Co2Cu3NiAl6 (Pm)

Co2Cu3NiAl6 was built from Co5NiAl6 (P2/m; itself made from CoAl by substitution) by replacing 60% of the Co by Cu in an ordered pattern.

How was it computed?
r2SCAN: meta-GGA DFT (VASP), gave the structure
MACE-MPA-0: machine-learned potential, relaxed for itself

Computing times, on virtual CPUs of a shared Intel Xeon server
Method | k-points | One run
r2SCAN (VASP) | 5×11×4 | not given
r2SCAN (GPAW) | 5×11×4 | 5 min on 8 CPUs
MACE-MPA-0 | n/a | under 1 s on 1 CPU
One run is the wall time to compute the 12-atom cell from scratch, at fixed geometry with those k-points, plus any analysis of its bands, orbitals and charges, which differs between methods.

The properties listed below are for a state with no moment on Co or Ni. The density of states is a broadened average over interpolated bands, and can be 20% or more from the value at the Fermi level itself.

What does the calculation predict?
Property | r2SCAN | MACE-MPA-0
Formation energy (eV/atom) | −0.423 | −0.419
Volume per atom (Å³) | 12.10 | 12.36
Bulk modulus (GPa) | n/a | 155
Density of states within 0.4 eV of E_F (states/eV per atom) | 0.36 | n/a

It has no band gap in r2SCAN. The force field EAM has no result, as it relaxes the crystal to another structure.

What is known of its stability?
At 0 K, MACE-MPA-0 finds no imaginary vibration in a supercell of 24 atoms. Its r2SCAN energy of mixing from Co5NiAl6 and Cu5NiAl6 in the P2/m structure is −21 meV/atom.

Where are the atoms?
The crystal is monoclinic (Pm). Its primitive cell in fractional coordinates:
a, b, c = 6.504, 2.855, 8.224 Å; α, β, γ = 90°, 108°, 90°
Al 0.6744 0 0.9101
Al 0.3383 0 0.5847
Al 0.9888 0 0.7493
Al 0.0005 0 0.2481
Al 0.6802 0 0.4287
Al 0.3171 0 0.079
Cu 0.3316 0.5 0.8333
Cu 0.6623 0.5 0.1648
Cu 0.3409 0.5 0.3353
Co 0.666 0.5 0.6668
Co 0.9934 0.5 0.9986
Ni 0.0064 0.5 0.5012